Monoclinic InAl2Ga2BP6 from first principles

InAl2Ga2BP6 was built from InGa4BP6 (Cm; itself made from GaP by substitution) by replacing 50% of the Ga by Al in an ordered pattern.

How was it computed?
VASP relaxed the cell in HSE06, with PBE PAW potentials (B, Al, P, Ga_d, In_d), a 520 eV cutoff, Gaussian smearing of 0.02 eV, 25% exact exchange screened at 0.2 1/Å, and energies, forces and stresses corrected to twice the k-points along each axis by r2SCAN's change. A copy was also relaxed with r2SCAN (VASP) and the machine-learned potential MACE-MPA-0.

Computing times, on virtual CPUs of a shared Intel Xeon server
Method | k-points | One run
HSE06 (VASP) | 3×2×3 | 6.6 min on 6 CPUs
r2SCAN (VASP) | 6×4×6 | 3.3 min on 4 CPUs
LAK (VASP) | 6×4×6 | 9.2 min on 2 CPUs
r2SCAN-L (VASP) | 6×4×6 | 5.6 min on 2 CPUs
HSEsol (VASP) | 4×2×4 | 5.9 min on 16 CPUs
MACE-MPA-0 | n/a | under 1 s on 1 CPU
One run is the wall time to compute the 12-atom cell from scratch, at fixed geometry with those k-points, plus any analysis of its bands, orbitals and charges, which differs between methods. Semilocal runs correct the energies, forces and stresses of HSE06 (VASP) for a coarse k-mesh, and a single run's time leaves them out.

The formation energy's elemental references include orthorhombic P. The HSE06 k-mesh is coarse, which can put its gap about 0.1 eV off.

Where are the atoms?
The crystal is monoclinic (Cm). Its primitive cell in POSCAR format:
InAl2Ga2BP6
1.0
0 3.8043 0
-2.2098 0 6.2388
9.9534 -1.9022 0.0033
B P Al Ga In
1 6 2 2 1
Direct
0.8334 0.1764 0.6669
0.1302 0.1315 0.2605
0.6256 0.6203 0.2512
0.7961 0.4307 0.5922
0.9408 0.2914 0.8816
0.2995 0.9924 0.5989
0.4549 0.7728 0.9098
0.4958 0.489 0.9917
0.6718 0.3346 0.3436
0.1714 0.839 0.3428
0.3324 0.6613 0.6648
0.998 0.0104 0.9961

What does the calculation predict?
Property | HSE06 | r2SCAN | MACE-MPA-0
Band gap (eV) | 1.49 | 0.95 | n/a
Formation energy (eV/atom) | −0.376 | −0.398 | −0.290
Volume per atom (Å³) | 19.69 | 19.69 | 20.24
Bulk modulus (GPa) | n/a | n/a | 83

In HSE06 the gap is direct; the valence edge is mainly P p.

What is known of its stability?
At 0 K, MACE-MPA-0 finds no imaginary vibration in a supercell of 48 atoms.